Relaxed structures: SrMn2C2

In SrMn2C2, every Mn atom was replaced by Ti, Cr or Fe. Each began in the structure of SrMn2C2, and the atoms and the lattice relaxed within its symmetry.

SrMn2C2 (I4/mmm), spin-polarized, relaxed in optB88-vdW (VASP) (doubtful: it relaxed to a cell whose proportions differ from the given one's by over 8%):
{"group": "I4/mmm", "cell": {"a": 3.583, "c": 10.487}, "sites": [["C", "4e", 0, 0, 0.3205], ["Mn", "4d", 0, 0.5, 0.25], ["Sr", "2a", 0, 0, 0]]}

SrMn2C2 (I4/mmm), spin-polarized, relaxed in HSE06 (our DFT code):
{"group": "I4/mmm", "cell": {"a": 3.486, "c": 11.171}, "sites": [["C", "4e", 0, 0, 0.3368], ["Mn", "4d", 0, 0.5, 0.25], ["Sr", "2a", 0, 0, 0]]}

SrMn2C2 (I4/mmm), spin-polarized, relaxed in HISS (our DFT code):
{"group": "I4/mmm", "cell": {"a": 3.491, "c": 11.168}, "sites": [["C", "4e", 0, 0, 0.3372], ["Mn", "4d", 0, 0.5, 0.25], ["Sr", "2a", 0, 0, 0]]}

SrTi2C2 (I4/mmm), unstable to distortion according to a learned potential, relaxed in PBEsol (our DFT code):
{"group": "I4/mmm", "cell": {"a": 3.785, "c": 11.374}, "sites": [["C", "4e", 0, 0, 0.3338], ["Sr", "2a", 0, 0, 0], ["Ti", "4d", 0, 0.5, 0.25]]}

SrTi2C2 (I4/mmm), unstable to distortion according to a learned potential, relaxed in optB88-vdW (VASP):
{"group": "I4/mmm", "cell": {"a": 3.804, "c": 11.458}, "sites": [["C", "4e", 0, 0, 0.335], ["Sr", "2a", 0, 0, 0], ["Ti", "4d", 0, 0.5, 0.25]]}

SrTi2C2 (I4/mmm), unstable to distortion according to a learned potential, relaxed in HSE06 (our DFT code):
{"group": "I4/mmm", "cell": {"a": 3.801, "c": 11.554}, "sites": [["C", "4e", 0, 0, 0.3309], ["Sr", "2a", 0, 0, 0], ["Ti", "4d", 0, 0.5, 0.25]]}

SrTi2C2 (I4/mmm), unstable to distortion according to a learned potential, relaxed in HISS (our DFT code):
{"group": "I4/mmm", "cell": {"a": 3.785, "c": 11.547}, "sites": [["C", "4e", 0, 0, 0.3307], ["Sr", "2a", 0, 0, 0], ["Ti", "4d", 0, 0.5, 0.25]]}

SrCr2C2 (I4/mmm), spin-polarized, relaxed in PBEsol (our DFT code):
{"group": "I4/mmm", "cell": {"a": 3.586, "c": 10.694}, "sites": [["C", "4e", 0, 0, 0.322], ["Cr", "4d", 0, 0.5, 0.25], ["Sr", "2a", 0, 0, 0]]}

SrCr2C2 (I4/mmm), spin-polarized, relaxed in optB88-vdW (VASP):
{"group": "I4/mmm", "cell": {"a": 3.622, "c": 10.744}, "sites": [["C", "4e", 0, 0, 0.3222], ["Cr", "4d", 0, 0.5, 0.25], ["Sr", "2a", 0, 0, 0]]}

SrCr2C2 (I4/mmm), spin-polarized, relaxed in HSE06 (our DFT code):
{"group": "I4/mmm", "cell": {"a": 3.729, "c": 10.625}, "sites": [["C", "4e", 0, 0, 0.3204], ["Cr", "4d", 0, 0.5, 0.25], ["Sr", "2a", 0, 0, 0]]}

SrCr2C2 (I4/mmm), spin-polarized, relaxed in HISS (our DFT code) (doubtful):
{"group": "I4/mmm", "cell": {"a": 3.728, "c": 10.919}, "sites": [["C", "4e", 0, 0, 0.3301], ["Cr", "4d", 0, 0.5, 0.25], ["Sr", "2a", 0, 0, 0]]}

SrFe2C2 (I4/mmm), relaxed in PBEsol (our DFT code):
{"group": "I4/mmm", "cell": {"a": 3.472, "c": 10.291}, "sites": [["C", "4e", 0, 0, 0.3237], ["Fe", "4d", 0, 0.5, 0.25], ["Sr", "2a", 0, 0, 0]]}

SrFe2C2 (I4/mmm), relaxed in optB88-vdW (VASP):
{"group": "I4/mmm", "cell": {"a": 3.516, "c": 10.374}, "sites": [["C", "4e", 0, 0, 0.3246], ["Fe", "4d", 0, 0.5, 0.25], ["Sr", "2a", 0, 0, 0]]}

SrFe2C2 (I4/mmm), relaxed in HSE06 (our DFT code):
{"group": "I4/mmm", "cell": {"a": 3.51, "c": 10.218}, "sites": [["C", "4e", 0, 0, 0.3152], ["Fe", "4d", 0, 0.5, 0.25], ["Sr", "2a", 0, 0, 0]]}

SrFe2C2 (I4/mmm), relaxed in HISS (our DFT code):
{"group": "I4/mmm", "cell": {"a": 3.511, "c": 10.129}, "sites": [["C", "4e", 0, 0, 0.3119], ["Fe", "4d", 0, 0.5, 0.25], ["Sr", "2a", 0, 0, 0]]}

SrTi2C2 (I4/mmm), held on the lattice of SrMn2C2, relaxed in r2SCAN (our DFT code):
{"group": "I4/mmm", "cell": {"a": 3.477, "c": 11.12}, "sites": [["C", "4e", 0, 0, 0.351], ["Sr", "2a", 0, 0, 0], ["Ti", "4d", 0, 0.5, 0.25]]}

SrTi2C2 (I4/mmm), held on the lattice of SrMn2C2, relaxed in PBEsol (our DFT code) (doubtful: it relaxed to a cell whose proportions differ from the given one's by over 8%):
{"group": "I4/mmm", "cell": {"a": 3.542, "c": 10.41}, "sites": [["C", "4e", 0, 0, 0.353], ["Sr", "2a", 0, 0, 0], ["Ti", "4d", 0, 0.5, 0.25]]}

SrTi2C2 (I4/mmm), held on the lattice of SrMn2C2, relaxed in optB88-vdW (VASP) (doubtful: it relaxed to a cell whose proportions differ from the given one's by over 8%):
{"group": "I4/mmm", "cell": {"a": 3.583, "c": 10.484}, "sites": [["C", "4e", 0, 0, 0.352], ["Sr", "2a", 0, 0, 0], ["Ti", "4d", 0, 0.5, 0.25]]}

SrTi2C2 (I4/mmm), held on the lattice of SrMn2C2, relaxed in HSE06 (our DFT code):
{"group": "I4/mmm", "cell": {"a": 3.487, "c": 11.172}, "sites": [["C", "4e", 0, 0, 0.3484], ["Sr", "2a", 0, 0, 0], ["Ti", "4d", 0, 0.5, 0.25]]}

SrTi2C2 (I4/mmm), held on the lattice of SrMn2C2, relaxed in HISS (our DFT code):
{"group": "I4/mmm", "cell": {"a": 3.491, "c": 11.172}, "sites": [["C", "4e", 0, 0, 0.3469], ["Sr", "2a", 0, 0, 0], ["Ti", "4d", 0, 0.5, 0.25]]}
